Relaxed structures: Pb3SnTe4

One point defect at a time was put into Pb3SnTe4: Te vacancy (next to 5 Pb and 1 Sn); Pb vacancy (site 2 of 2). The perfect cell has 32 atoms. Its lattice was held, and the atoms relaxed.

Pb3SnTe4 (Cmmm), relaxed in r2SCAN+rVV10:
{"group": "Cmmm", "cell": {"a": 9.135, "b": 12.9, "c": 4.561}, "sites": [["Pb", "2d", 0, 0, 0.5], ["Pb", "4e", 0.25, 0.25, 0], ["Sn", "2c", 0, 0.5, 0.5], ["Te", "4g", 0.2447, 0.5, 0], ["Te", "4j", 0, 0.2527, 0.5]]}

A neutral Te vacancy (next to 5 Pb and 1 Sn) in Pb3SnTe4 (Cmmm), 32-atom cell, relaxed in r2SCAN:
{"group": "Imm2", "cell": {"a": 9.191, "b": 18.364, "c": 12.994}, "sites": [["Pb", "2a", 0, 0, 0.0056], ["Pb", "2b", 0, 0.5, 0.9631], ["Pb", "4d", 0, 0.2502, 0.0039], ["Pb", "8e", 0.2405, 0.3808, 0.7586], ["Pb", "8e", 0.2476, 0.3728, 0.2542], ["Sn", "2a", 0, 0, 0.5084], ["Sn", "2b", 0, 0.5, 0.4858], ["Sn", "4d", 0, 0.2506, 0.5033], ["Te", "2a", 0, 0, 0.2496], ["Te", "2a", 0, 0, 0.7444], ["Te", "2b", 0, 0.5, 0.2564], ["Te", "4d", 0, 0.2438, 0.249], ["Te", "4d", 0, 0.2518, 0.7441], ["Te", "8e", 0.2439, 0.3743, 0.4982], ["Te", "8e", 0.2471, 0.124, 0.4988]]}

A neutral Te vacancy (next to 5 Pb and 1 Sn) in Pb3SnTe4 (Cmmm), 32-atom cell, relaxed in PBEsol:
{"group": "Imm2", "cell": {"a": 9.071, "b": 18.102, "c": 12.81}, "sites": [["Pb", "2a", 0, 0, 0.0009], ["Pb", "2b", 0, 0.5, 0.9718], ["Pb", "4d", 0, 0.2497, 0.0007], ["Pb", "8e", 0.2373, 0.3821, 0.7554], ["Pb", "8e", 0.2473, 0.3726, 0.2523], ["Sn", "2a", 0, 0, 0.5035], ["Sn", "2b", 0, 0.5, 0.4855], ["Sn", "4d", 0, 0.2496, 0.4992], ["Te", "2a", 0, 0, 0.2538], ["Te", "2a", 0, 0, 0.748], ["Te", "2b", 0, 0.5, 0.2494], ["Te", "4d", 0, 0.2424, 0.2523], ["Te", "4d", 0, 0.2519, 0.7474], ["Te", "8e", 0.2431, 0.3748, 0.5012], ["Te", "8e", 0.2467, 0.1242, 0.5012]]}

A neutral Te vacancy (next to 5 Pb and 1 Sn) in Pb3SnTe4 (Cmmm), 32-atom cell, relaxed in r2SCAN+rVV10:
{"group": "Imm2", "cell": {"a": 9.135, "b": 18.243, "c": 12.9}, "sites": [["Pb", "2a", 0, 0, 0.0024], ["Pb", "2b", 0, 0.5, 0.9652], ["Pb", "4d", 0, 0.2499, 0.0015], ["Pb", "8e", 0.2381, 0.3818, 0.7564], ["Pb", "8e", 0.2474, 0.3728, 0.2527], ["Sn", "2a", 0, 0, 0.5052], ["Sn", "2b", 0, 0.5, 0.4877], ["Sn", "4d", 0, 0.2497, 0.5], ["Te", "2a", 0, 0, 0.2524], ["Te", "2a", 0, 0, 0.747], ["Te", "2b", 0, 0.5, 0.2558], ["Te", "4d", 0, 0.243, 0.2513], ["Te", "4d", 0, 0.2517, 0.7467], ["Te", "8e", 0.2437, 0.3744, 0.5002], ["Te", "8e", 0.2471, 0.1239, 0.5003]]}

A neutral Pb vacancy (site 2 of 2) in Pb3SnTe4 (Cmmm), 32-atom cell, relaxed in r2SCAN:
{"group": "Immm", "cell": {"a": 9.191, "b": 12.994, "c": 18.364}, "sites": [["Pb", "2c", 0, 0, 0.5], ["Pb", "4i", 0, 0, 0.2445], ["Pb", "16o", 0.2483, 0.2506, 0.1246], ["Sn", "2b", 0, 0.5, 0.5], ["Sn", "2d", 0, 0.5, 0], ["Sn", "4j", 0, 0.5, 0.2575], ["Te", "4g", 0, 0.2678, 0], ["Te", "4h", 0, 0.2548, 0.5], ["Te", "8l", 0, 0.2516, 0.2512], ["Te", "8m", 0.2406, 0.5, 0.3731], ["Te", "8m", 0.2415, 0.5, 0.1207]]}

A neutral Pb vacancy (site 2 of 2) in Pb3SnTe4 (Cmmm), 32-atom cell, relaxed in PBEsol:
{"group": "Immm", "cell": {"a": 9.071, "b": 12.81, "c": 18.102}, "sites": [["Pb", "2c", 0, 0, 0.5], ["Pb", "4i", 0, 0, 0.2474], ["Pb", "16o", 0.2464, 0.2499, 0.124], ["Sn", "2b", 0, 0.5, 0.5], ["Sn", "2d", 0, 0.5, 0], ["Sn", "4j", 0, 0.5, 0.2565], ["Te", "4g", 0, 0.2579, 0], ["Te", "4h", 0, 0.2539, 0.5], ["Te", "8l", 0, 0.2532, 0.2512], ["Te", "8m", 0.2393, 0.5, 0.373], ["Te", "8m", 0.2445, 0.5, 0.1241]]}

A neutral Pb vacancy (site 2 of 2) in Pb3SnTe4 (Cmmm), 32-atom cell, relaxed in r2SCAN+rVV10:
{"group": "Immm", "cell": {"a": 9.135, "b": 12.9, "c": 18.243}, "sites": [["Pb", "2c", 0, 0, 0.5], ["Pb", "4i", 0, 0, 0.2456], ["Pb", "16o", 0.2474, 0.2503, 0.1244], ["Sn", "2b", 0, 0.5, 0.5], ["Sn", "2d", 0, 0.5, 0], ["Sn", "4j", 0, 0.5, 0.2579], ["Te", "4g", 0, 0.2636, 0], ["Te", "4h", 0, 0.2545, 0.5], ["Te", "8l", 0, 0.252, 0.2514], ["Te", "8m", 0.2418, 0.5, 0.3743], ["Te", "8m", 0.2425, 0.5, 0.122]]}
